Computed properties of Pb6Se5Te (P-3m1)

The starting structure is that of PbSe (Fm-3m), with 1/6 of the Se replaced by Te in one ordered arrangement.

Method
VASP relaxed the cell in r2SCAN, with PBE PAW potentials (Se, Te, Pb_d), a 450 eV cutoff, Gaussian smearing of 0.02 eV. That geometry also served for the hybrid HSE06 (VASP). A copy was also relaxed with PBEsol (VASP) and the machine-learned potential PET-OMAD-S.

Computing times, on virtual CPUs of a shared Intel Xeon server
Method | k-points | One run
r2SCAN (VASP) | 7×7×1 | not given
r2SCAN (GPAW) | 7×7×1 | 5.2 min on 8 CPUs
PBEsol (VASP) | 7×7×1 | not given
rSCAN (VASP) | 7×7×1 | not given
MS0 (VASP) | 7×7×1 | not given
HSEsol (VASP) | 4×4×1 | not given
HSE06 (VASP) | 4×4×1 | not given
PET-OMAD-S | n/a | under 1 s on 1 CPU
One run is the wall time to compute the 12-atom cell from scratch, at fixed geometry with those k-points, plus any analysis of its bands, orbitals and charges, which differs between methods.

Spin-orbit coupling is left out of the properties listed below, though the crystal holds Pb and Te.

Properties
Property | Method and value
Band gap (eV) | r2SCAN gives 0.73, HSE06 gives 0.87, PBEsol gives 0.25
Formation energy (eV/atom) | r2SCAN gives −0.649, PBEsol gives −0.509, PET-OMAD-S gives −0.501
Volume per atom (Å³) | r2SCAN gives 30.34, PBEsol gives 29.21, PET-OMAD-S gives 29.23
Bulk modulus (GPa) | PBEsol gives 52, PET-OMAD-S gives 46
Shear modulus (GPa) | PBEsol gives 30, PET-OMAD-S gives 22
Debye temperature from elasticity (K) | PBEsol gives 202, PET-OMAD-S gives 174
Highest TO phonon at Γ (cm⁻¹) | PBEsol gives 145, PET-OMAD-S gives 145

In r2SCAN the gap is direct; the valence edge is mainly Se p and Pb s; the conduction edge is mainly Pb p and Se s.

Stability
The polar vibrations of monochalcogenides of Ge, Sn or Pb are sensitive to the pseudopotential, the basis and, with a narrow gap or none, the k-mesh. Under one functional, two programs can differ on them by tens of cm⁻¹, and even on whether the cell is stable, so a difference between methods needn't come from the functional. At 0 K, PBEsol finds no imaginary vibration at the zone centre.

Structure
Trigonal, P-3m1 (No. 164), with a = 4.411 Å, c = 21.607 Å
Se 1a (0, 0, 0), 2d (1/3, 2/3, 0.1635), 2d (2/3, 1/3, 0.3268)
Te 1b (0, 0, 1/2)
Pb 2d (2/3, 1/3, 0.0817), 2c (0, 0, 0.2450), 2d (1/3, 2/3, 0.4079)